Cubic TaNiCuZn from first principles

This crystal was modelled from TiNiCuZn (F-43m) by replacing Ti by Ta.

How was it computed?
Our DFT code relaxed the cell in r2SCAN, with our DFT code's soft PAW datasets, plane waves to 500 eV, Gaussian smearing of 0.1 eV. A copy was also relaxed with PBEsol (our DFT code).

Computing times, on virtual CPUs of a shared AMD EPYC server
Method | k-points | One run
r2SCAN (our DFT code) | 11×11×11 | 26 s on 1 CPU
PBEsol (our DFT code) | 11×11×11 | 18 s on 1 CPU
r2SCAN+rVV10 (our DFT code) | 11×11×11 | 18 s on 1 CPU
r2SCAN-L (VASP) | 11×11×11 | not given
HSE06 (our DFT code) | 9×9×9 | 34 s on 4 CPUs
HISS (our DFT code) | 9×9×9 | 37 s on 4 CPUs
One run is the wall time to compute the 4-atom cell from scratch, at fixed geometry with those k-points, plus any analysis of its bands, orbitals and charges, which differs between methods.

The properties listed below are for a state with no moment on Ni. The plasma energy is the unscreened one, from the bands' slopes on the Fermi surface, which was sampled on a fine grid of its own, and not on the k-mesh. It is not the plasmon's energy, which is shifted by transitions between bands. Among metals that have been measured, Drude fits to optical data mostly come within 10% of such values for simple and noble metals. They are up to about 40% lower for transition metals and their compounds, and lower still for strongly correlated ones. Spin-orbit coupling can matter with Ta: in tests on metals with 5d elements, it lowered the plasma energy by 5% typically and 17% at most. The resistivity is only the part that phonons cause in a perfect, ordered crystal, by the Boltzmann equation with harmonic phonons and no thermal expansion. In tests, half of 74 compounds measured 1.1 to 2 times r2SCAN's value, or 1.2 to 2.1 times PBEsol's, in part from their defects. A quarter measured more, carbides often several times as much, and a few about a third less than was computed. Spin-orbit coupling is left out, and can matter with Ta: in tests with Ta, W, Re, Ir and Pt, leaving it out put the resistivity 4 to 36% low.

What does the calculation predict?
Property | r2SCAN | PBEsol
Formation energy (eV/atom) | −0.123 | −0.131
Volume per atom (Å³) | 13.13 | 13.00
Resistivity from phonons at 300 K (mean over directions), in μΩ cm | 32.7 | 34.9
Drude plasma energy (mean over directions), in eV | 3.34 | 3.27

It has no band gap in r2SCAN, and the states at the Fermi level are mainly Ta d and Ni d. It has none in HSE06 or HISS either.

What is known of its stability?
At 0 K, r2SCAN finds no imaginary vibration in a supercell of 256 atoms.

Where are the atoms?
The crystal is cubic (F-43m). Its primitive cell in JSON:
{"lattice_angstrom": [[0.0, 2.9724, 2.9724], [2.9724, 0.0, 2.9724], [2.9724, 2.9724, 0.0]], "species": ["Ta", "Ni", "Cu", "Zn"], "fractional": [[0.0, 0.0, 0.0], [0.75, 0.75, 0.75], [0.25, 0.25, 0.25], [0.5, 0.5, 0.5]]}